Trigonal K2NiS2O6 from first principles

The starting structure is that of Rb2CdSe2O6 (R-3m), with Cd replaced by Ni, Se replaced by S, and Rb replaced by K.

VASP relaxed the atoms and the lattice in PBE+U, with PBE PAW potentials (O, S, K_sv, Ni_pv), a 520 eV cutoff, Gaussian smearing of 0.05 eV, U = 6.2 eV on Ni d and 4×4×3 k-points along the computed cell's own vectors. r2SCAN was run once at that geometry, with no U, from the same starting spins. The spins are collinear and spin–orbit coupling is left out, so no moment has an orbital part. An atom's moment is the part within a sphere round it, so the atoms' moments needn't add up to the cell's. In a test, such moments on V to Ni lay typically 0.2 to 0.4 μB from measured ordered moments. In a test, a search of spin orders like the one below ended with antiparallel spins for three in four known antiferromagnets, and with parallel ones for seven in eight ferromagnets.

Computing times, on virtual CPUs of a shared Intel Xeon server
Method | k-points | Work | Runs | Total CPU time
PBE+U (VASP) | 4×4×3 | 1 cell of 22 atoms, relaxed | 7 | 1.9 h
r2SCAN (VASP) | 4×4×3 | 1 cell of 22 atoms, fixed geometry | 1 | 54 min
A total includes any relaxation, mostly from another method's geometry, and further runs for band edges, spin states, other properties or references, whose cells and meshes can differ.

The PBE+U formation energy is against the pure elements, each relaxed by the same method but with no U on Ni. It includes the fitted corrections of Wang et al. (2021) that the Materials Project uses: −0.687 eV for each O and −2.541 eV for each Ni. In a test on known compounds, such values lay typically 0.05 eV per atom from measured enthalpies, and over 0.18 in one case of ten. It doesn't show whether the crystal is stable against other compounds.

Property | Method and value
Net spin moment of the 22-atom cell | PBE+U gives 0.00 μB, r2SCAN gives 0.00 μB
Formation energy | PBE+U gives −1.857 eV/atom
Volume | PBE+U gives 14.01 Å³ per atom

In PBE+U the state given has antiparallel spins that cancel, and a gap at the computed k-points. Its spins started with sizes of 3 μB on Ni. The cell was doubled to hold this order. The crystal was first relaxed from a start with parallel spins, and two other patterns of signs were then tried at that geometry. The lower lay 4 meV per atom of Ni below the first state, so it was relaxed in its turn and is the one given. The first had parallel spins, with a net moment of 4.00 μB for this cell. So small a difference leaves the true order open. The relaxation kept the symmetry of the atoms and their starting spins. Any distortions of under 0.02 Å were then averaged out.

The crystal is trigonal (R-3m). Its 22-atom cell in POSCAR format:
K2NiS2O6
1.0
-2.6768 -4.6364 0
2.6768 -1.5455 -6.2081
5.3536 -3.0909 6.2081
O S K Ni
12 4 4 2
Direct
0.5 0.4648 0.2478
0.2697 0.2346 0.0176
0.7303 0.2346 0.0176
0.5 0.5352 0.7522
0.2697 0.7654 0.9824
0.7303 0.7654 0.9824
0 0.9648 0.7478
0.7697 0.7346 0.5176
0.2303 0.7346 0.5176
0 0.0352 0.2522
0.7697 0.2654 0.4824
0.2303 0.2654 0.4824
0.5 0.2441 0.1279
0.5 0.7559 0.8721
0 0.7441 0.6279
0 0.2559 0.3721
0 0.4034 0.7983
0 0.5966 0.2017
0.5 0.9034 0.2983
0.5 0.0966 0.7017
0 0 0
0.5 0.5 0.5

Spin moments in μB, in the same order of atoms:
PBE+U: −0.02 0.02 0.02 −0.02 0.02 0.02 0.02 −0.02 −0.02 0.02 −0.02 −0.02 0.00 0.00 0.00 0.00 0.00 0.00 0.00 0.00 1.81 −1.81
r2SCAN: −0.03 0.04 0.04 −0.03 0.04 0.04 0.03 −0.04 −0.04 0.03 −0.04 −0.04 0.00 0.00 0.00 0.00 0.00 0.00 0.00 0.00 1.71 −1.71